Crystal record: MgTiIrIn (F-43m)

The starting structure is a calculated one from the Open Quantum Materials Database.

How was it computed?
We optimised the atoms and lattice with plane-wave PBEsol in Quantum ESPRESSO, keeping the symmetry. We then ran the hybrid HSE06 (VASP) on the result. For comparison we relaxed it with the machine-learned potential PET-OMat-S and r2SCAN (GPAW).

Computing times, on virtual CPUs of a shared Intel Xeon server
Method | k-points | One run
PBEsol (Quantum ESPRESSO) | 8×8×8 | 2 min on 1 CPU
r2SCAN (GPAW) | 8×8×8 | not given
r2SCANh (VASP) | 5×5×5 | not given
HSE06 (VASP) | 5×5×5 | not given
PET-OMat-S | n/a | under 1 s on 1 CPU
PBEsol+DMFT (w2dynamics) | 16×16×16 | not given
One run is the wall time to compute the 4-atom cell from scratch, at fixed geometry with those k-points, plus any analysis of its bands, orbitals and charges, which differs between methods. DMFT's k-points and times are for primitive cells, which can have fewer atoms, and one run covers its bands and all the iterations of its loop.

Spin-orbit coupling is left out of the properties listed below, though the crystal holds Ir.

Where are the atoms?
The crystal is cubic (F-43m). Its primitive cell in extended XYZ format, in Å:
4
Lattice="0 3.1936 3.1936 3.1936 0 3.1936 3.1936 3.1936 0" pbc="T T T"
Mg 0 0 0
Ti 4.79 4.79 4.79
In 1.597 1.597 1.597
Ir 3.194 3.194 3.194

What does the calculation predict?
Property | Method and value
Band gap (eV) | PBEsol gives 0.88, HSE06 gives 1.28, r2SCAN gives 0.99
Formation energy (eV/atom) | PBEsol gives −0.413, PET-OMat-S gives −0.395, r2SCAN gives −0.495
Volume per atom (Å³) | PBEsol gives 16.29, PET-OMat-S gives 16.88, r2SCAN gives 16.56
Bulk modulus (GPa) | PET-OMat-S gives 133, r2SCAN gives 148
Harmonic-mean electron mass (m_e) | r2SCAN gives 1.979
Harmonic-mean hole mass (m_e) | r2SCAN gives 0.68
Shear modulus (GPa) | PET-OMat-S gives 40, r2SCAN gives 45
Highest TO phonon at Γ (cm⁻¹) | PBEsol gives 312, PET-OMat-S gives 296, r2SCAN gives 312

In PBEsol the gap is indirect; the valence edge is mainly Ti d and Ir d; the conduction edge is mainly Ir d and Ti d. Dynamical mean-field theory (PBEsol+DMFT in w2dynamics; U = 3.7 eV and J = 0.57 eV on Ti d) describes the paramagnet at 600 K. Such results depend on U and J, and a gap is typically 0.6 eV off. The paramagnet is an insulator, whose states are 53% Ti d just below the gap and 70% just above. It has a gap of about 0.8 eV and no large unscreened d moment.

What is known of its stability?
At 0 K, PBEsol finds no imaginary vibration at the zone centre.